Relaxed structures: Sc4RhNi2Zn

In Sc4RhNi2Zn, one Rh atom in 4 was replaced by Ru or Ag. All runs used one cell of 32 atoms, in which the atoms and the lattice relaxed.

Sc4RhNi2Zn (R-3m), relaxed in SOGGA (VASP):
{"group": "R-3m", "cell": {"a": 4.495, "c": 22.111}, "sites": [["Ni", "6c", 0, 0, 0.2506], ["Rh", "3a", 0, 0, 0], ["Sc", "6c", 0, 0, 0.1226], ["Sc", "6c", 0, 0, 0.3732], ["Zn", "3b", 0, 0, 0.5]]}

Ru substituting for Rh in Sc4RhNi2Zn (R-3m), 1 in 4, relaxed in r2SCAN (our DFT code):
{"group": "R-3m", "cell": {"a": 9.066, "c": 22.322}, "sites": [["Ni", "6c", 0, 0, 0.2505], ["Ni", "18h", 0.0009, 0.5004, 0.7493], ["Rh", "9e", 0, 0.5, 0], ["Ru", "3a", 0, 0, 0], ["Sc", "6c", 0, 0, 0.1218], ["Sc", "6c", 0, 0, 0.373], ["Sc", "18h", 0.0001, 0.5001, 0.8776], ["Sc", "18h", 0.0018, 0.5009, 0.627], ["Zn", "3b", 0, 0, 0.5], ["Zn", "9d", 0, 0.5, 0.5]]}

Ru substituting for Rh in Sc4RhNi2Zn (R-3m), 1 in 4, relaxed in PBEsol (our DFT code):
{"group": "R-3m", "cell": {"a": 8.996, "c": 22.135}, "sites": [["Ni", "6c", 0, 0, 0.2503], ["Ni", "18h", 0.0007, 0.5004, 0.7495], ["Rh", "9e", 0, 0.5, 0], ["Ru", "3a", 0, 0, 0], ["Sc", "6c", 0, 0, 0.1218], ["Sc", "6c", 0, 0, 0.373], ["Sc", "18h", 0.0002, 0.5001, 0.8777], ["Sc", "18h", 0.0018, 0.5009, 0.6271], ["Zn", "3b", 0, 0, 0.5], ["Zn", "9d", 0, 0.5, 0.5]]}

Ru substituting for Rh in Sc4RhNi2Zn (R-3m), 1 in 4, relaxed in SOGGA (VASP):
{"group": "R-3m", "cell": {"a": 8.985, "c": 22.113}, "sites": [["Ni", "6c", 0, 0, 0.2506], ["Ni", "18h", 0.0007, 0.5003, 0.7493], ["Rh", "9e", 0, 0.5, 0], ["Ru", "3a", 0, 0, 0], ["Sc", "6c", 0, 0, 0.1219], ["Sc", "6c", 0, 0, 0.3731], ["Sc", "18h", 0.0002, 0.5001, 0.8776], ["Sc", "18h", 0.0018, 0.5009, 0.627], ["Zn", "3b", 0, 0, 0.5], ["Zn", "9d", 0, 0.5, 0.5]]}

Ru substituting for Rh in Sc4RhNi2Zn (R-3m), 1 in 4, relaxed in r2SCAN+rVV10 (our DFT code):
{"group": "R-3m", "cell": {"a": 9.033, "c": 22.246}, "sites": [["Ni", "6c", 0, 0, 0.2506], ["Ni", "18h", 0.0008, 0.5004, 0.7492], ["Rh", "9e", 0, 0.5, 0], ["Ru", "3a", 0, 0, 0], ["Sc", "6c", 0, 0, 0.122], ["Sc", "6c", 0, 0, 0.3732], ["Sc", "18h", 0.0001, 0.5, 0.8775], ["Sc", "18h", 0.0017, 0.5009, 0.6269], ["Zn", "3b", 0, 0, 0.5], ["Zn", "9d", 0, 0.5, 0.5]]}

Ru substituting for Rh in Sc4RhNi2Zn (R-3m), 1 in 4, relaxed in HSE06 (our DFT code):
{"group": "R-3m", "cell": {"a": 9.079, "c": 22.454}, "sites": [["Ni", "6c", 0, 0, 0.2514], ["Ni", "18h", 0.0013, 0.5007, 0.7482], ["Rh", "9e", 0, 0.5, 0], ["Ru", "3a", 0, 0, 0], ["Sc", "6c", 0, 0, 0.1209], ["Sc", "6c", 0, 0, 0.3725], ["Sc", "18h", 0, 0.5, 0.1214], ["Sc", "18h", 0.0021, 0.5011, 0.6275], ["Zn", "3b", 0, 0, 0.5], ["Zn", "9d", 0, 0.5, 0.5]]}

Ag substituting for Rh in Sc4RhNi2Zn (R-3m), 1 in 4, relaxed in r2SCAN (our DFT code):
{"group": "R-3m", "cell": {"a": 9.116, "c": 22.369}, "sites": [["Ag", "3a", 0, 0, 0], ["Ni", "6c", 0, 0, 0.2493], ["Ni", "18h", 0.0029, 0.5014, 0.25], ["Rh", "9e", 0, 0.5, 0], ["Sc", "6c", 0, 0, 0.1258], ["Sc", "6c", 0, 0, 0.3741], ["Sc", "18h", 0.0018, 0.5009, 0.123], ["Sc", "18h", 0.0079, 0.5039, 0.3739], ["Zn", "3b", 0, 0, 0.5], ["Zn", "9d", 0, 0.5, 0.5]]}

Ag substituting for Rh in Sc4RhNi2Zn (R-3m), 1 in 4, relaxed in PBEsol (our DFT code):
{"group": "R-3m", "cell": {"a": 9.043, "c": 22.183}, "sites": [["Ag", "3a", 0, 0, 0], ["Ni", "6c", 0, 0, 0.249], ["Ni", "18h", 0.0022, 0.5011, 0.2497], ["Rh", "9e", 0, 0.5, 0], ["Sc", "6c", 0, 0, 0.1257], ["Sc", "6c", 0, 0, 0.3741], ["Sc", "18h", 0.0018, 0.5009, 0.123], ["Sc", "18h", 0.0079, 0.5039, 0.3738], ["Zn", "3b", 0, 0, 0.5], ["Zn", "9d", 0, 0.5, 0.5]]}

Ag substituting for Rh in Sc4RhNi2Zn (R-3m), 1 in 4, relaxed in SOGGA (VASP):
{"group": "R-3m", "cell": {"a": 9.035, "c": 22.165}, "sites": [["Ag", "3a", 0, 0, 0], ["Ni", "6c", 0, 0, 0.2493], ["Ni", "18h", 0.0023, 0.5011, 0.25], ["Rh", "9e", 0, 0.5, 0], ["Sc", "6c", 0, 0, 0.1257], ["Sc", "6c", 0, 0, 0.3741], ["Sc", "18h", 0.0018, 0.5009, 0.123], ["Sc", "18h", 0.0076, 0.5038, 0.3738], ["Zn", "3b", 0, 0, 0.5], ["Zn", "9d", 0, 0.5, 0.5]]}

Ag substituting for Rh in Sc4RhNi2Zn (R-3m), 1 in 4, relaxed in r2SCAN+rVV10 (our DFT code):
{"group": "R-3m", "cell": {"a": 9.083, "c": 22.29}, "sites": [["Ag", "3a", 0, 0, 0], ["Ni", "6c", 0, 0, 0.2495], ["Ni", "18h", 0.0028, 0.5014, 0.2501], ["Rh", "9e", 0, 0.5, 0], ["Sc", "6c", 0, 0, 0.1258], ["Sc", "6c", 0, 0, 0.3742], ["Sc", "18h", 0.0017, 0.5009, 0.1231], ["Sc", "18h", 0.0077, 0.5038, 0.374], ["Zn", "3b", 0, 0, 0.5], ["Zn", "9d", 0, 0.5, 0.5]]}

Ag substituting for Rh in Sc4RhNi2Zn (R-3m), 1 in 4, relaxed in HSE06 (our DFT code):
{"group": "R-3m", "cell": {"a": 9.14, "c": 22.477}, "sites": [["Ag", "3a", 0, 0, 0], ["Ni", "6c", 0, 0, 0.2497], ["Ni", "18h", 0.0049, 0.5025, 0.2511], ["Rh", "9e", 0, 0.5, 0], ["Sc", "6c", 0, 0, 0.1257], ["Sc", "6c", 0, 0, 0.3738], ["Sc", "18h", 0.002, 0.501, 0.1223], ["Sc", "18h", 0.0086, 0.5043, 0.3735], ["Zn", "3b", 0, 0, 0.5], ["Zn", "9d", 0, 0.5, 0.5]]}
